Relaxed structures: ZrIrAs

Films of ZrIrAs with (100) faces were cut to different thicknesses. Each has the bulk's composition, and bare surfaces. Indices refer to the conventional cell of the ordered crystal (Imm2). The in-plane lattice was held at the bulk's, and all atoms relaxed.

The (100) surface of ZrIrAs (Imm2), 4.1 Å film, relaxed in r2SCAN (VASP):
12
Lattice="6.953 0 0 0 7.2508 0 0 0 15.0656" pbc="T T F"
As 1.726 5.783 6.167
As 5.227 5.783 6.167
Ir 2.021 1.096 6.673
Ir 4.932 1.096 6.673
Zr 0 3.06 6.857
Zr 3.476 3.495 7.044
Zr 0 7.121 8.022
Zr 3.476 6.685 8.208
Ir 1.456 4.722 8.393
Ir 5.497 4.722 8.393
As 1.751 2.158 8.899
As 5.202 2.158 8.899

The (100) surface of ZrIrAs (Imm2), 4.1 Å film, relaxed in PBEsol (VASP):
12
Lattice="6.8162 0 0 0 7.2512 0 0 0 15.0656" pbc="T T F"
As 1.677 5.79 6.171
As 5.139 5.79 6.171
Ir 1.994 1.085 6.682
Ir 4.822 1.085 6.682
Zr 0 3.042 6.823
Zr 3.408 3.52 7.013
Zr 0 7.146 8.052
Zr 3.408 6.668 8.243
Ir 1.414 4.711 8.384
Ir 5.403 4.711 8.384
As 1.731 2.165 8.894
As 5.085 2.165 8.894

The (100) surface of ZrIrAs (Imm2), 6.2 Å film, relaxed in r2SCAN (VASP):
18
Lattice="6.953 0 0 0 7.2508 0 0 0 17.1312" pbc="T T F"
As 1.76 5.711 6.252
As 5.193 5.711 6.252
Ir 1.965 0.93 6.645
Ir 4.988 0.93 6.645
Zr 0 3.131 6.721
Zr 3.476 3.585 6.863
As 1.83 2.294 8.566
As 5.123 2.294 8.566
Ir 1.402 4.808 8.566
Ir 5.551 4.808 8.566
Zr 3.476 6.765 8.566
Zr 0 7.226 8.566
Zr 3.476 3.585 10.269
Zr 0 3.131 10.41
Ir 1.965 0.93 10.487
Ir 4.988 0.93 10.487
As 1.76 5.711 10.879
As 5.193 5.711 10.879

The (100) surface of ZrIrAs (Imm2), 6.2 Å film, relaxed in PBEsol (VASP):
18
Lattice="6.8162 0 0 0 7.2512 0 0 0 17.1312" pbc="T T F"
As 1.713 5.723 6.271
As 5.103 5.723 6.271
Ir 1.942 0.933 6.645
Ir 4.874 0.933 6.645
Zr 0 3.115 6.704
Zr 3.408 3.587 6.852
As 1.799 2.297 8.566
As 5.017 2.297 8.566
Ir 1.375 4.795 8.566
Ir 5.442 4.795 8.566
Zr 3.408 6.75 8.566
Zr 0 7.23 8.566
Zr 3.408 3.587 10.279
Zr 0 3.115 10.427
Ir 1.942 0.933 10.486
Ir 4.874 0.933 10.486
As 1.713 5.723 10.86
As 5.103 5.723 10.86

The (100) surface of ZrIrAs (Imm2), 8.3 Å film, relaxed in r2SCAN (VASP):
24
Lattice="6.953 0 0 0 7.2508 0 0 0 19.1969" pbc="T T F"
As 1.953 5.778 6.231
As 5 5.778 6.231
Ir 2.03 0.929 6.677
Ir 4.923 0.929 6.677
Zr 0 2.897 6.738
Zr 3.476 3.536 6.834
Ir 1.394 4.727 8.475
Ir 5.559 4.727 8.475
Zr 0 0.029 8.639
As 1.867 2.282 8.643
As 5.086 2.282 8.643
Zr 3.476 6.733 8.618
Zr 0 3.108 10.579
Zr 3.476 3.654 10.557
As 1.61 5.907 10.554
As 5.343 5.907 10.554
Ir 2.083 1.102 10.722
Ir 4.87 1.102 10.722
Zr 0 7.161 12.363
Ir 1.447 4.555 12.519
Ir 5.506 4.555 12.519
Zr 3.476 6.522 12.459
As 1.523 2.152 12.966
As 5.43 2.152 12.966

The (100) surface of ZrIrAs (Imm2), 8.3 Å film, relaxed in PBEsol (VASP):
24
Lattice="6.8162 0 0 0 7.2512 0 0 0 19.1969" pbc="T T F"
As 1.852 5.767 6.261
As 4.964 5.767 6.261
Ir 1.987 0.934 6.665
Ir 4.829 0.934 6.665
Zr 0 2.941 6.715
Zr 3.408 3.551 6.824
Ir 1.37 4.71 8.502
Ir 5.446 4.71 8.502
Zr 0 0.028 8.601
As 1.84 2.279 8.636
As 4.977 2.279 8.636
Zr 3.408 6.729 8.591
Zr 0 3.104 10.606
Zr 3.408 3.653 10.596
As 1.568 5.905 10.56
As 5.248 5.905 10.56
Ir 2.038 1.084 10.695
Ir 4.779 1.084 10.695
Zr 0 7.176 12.372
Ir 1.421 4.559 12.532
Ir 5.395 4.559 12.532
Zr 3.408 6.566 12.482
As 1.556 2.141 12.936
As 5.261 2.141 12.936
